Tetragonal MnFeCo2Pt2Ni2 from first principles

This crystal was built from FeCoPtNi (P4/mmm; itself made from FePt2Ni by substitution) by making a 2 + 2 superlattice of Fe and Mn (001) planes.

We optimised the atoms and lattice with plane-wave PBE, keeping the symmetry. For comparison we relaxed it with the machine-learned potential PET-OMat-S.

Computing times, on virtual CPUs of a shared Intel Xeon (Granite Rapids) server
Method | k-points | Work | Runs | Total CPU time
PBE | 9×9×3 or 11×11×6 | 4 cells of 8 to 16 atoms, relaxed | 32 | 1.9 h
PET-OMat-S | n/a | 4 cells of 8 to 16 atoms, relaxed, some with phonons and elastic constants | 156 | 0.9 min
This crystal was computed as one of a series. A total includes any relaxation, mostly from another method's geometry, and further runs for band edges, spin states, other properties or references, whose cells and meshes can differ.

The formation energy's elemental references include antiferromagnetic fcc Mn. The density of states is a broadened average over interpolated bands, and can be 20% or more from the value at the Fermi level itself. The spins were started parallel, and another order may lie lower.

data_MnFeCo2Pt2Ni2
_symmetry_space_group_name_H-M 'P4/mmm'
_symmetry_Int_Tables_number 123
_cell_length_a 3.776
_cell_length_b 3.776
_cell_length_c 14.121
_cell_angle_alpha 90
_cell_angle_beta 90
_cell_angle_gamma 90
loop_
_atom_site_label
_atom_site_fract_x
_atom_site_fract_y
_atom_site_fract_z
Mn1 0 0 0.3651
Fe1 0 0 0.1363
Co1 0 0.5 0.2458
Ni1 0.5 0.5 0.3654
Ni2 0.5 0.5 0.1313
Pt1 0 0.5 0
Pt2 0 0.5 0.5

Formation energy (eV/atom): PBE gives −0.113, PET-OMat-S gives −0.125
Spin moment per atom (μB): PBE gives 1.38
Volume per atom (Å³): PBE gives 12.58, PET-OMat-S gives 12.49
Bulk modulus (GPa): PET-OMat-S gives 178
Density of states within 0.4 eV of E_F (states/eV per atom): PBE gives 0.95

It has no band gap in PBE.

At 0 K, PET-OMat-S finds no imaginary vibration in a supercell of 64 atoms.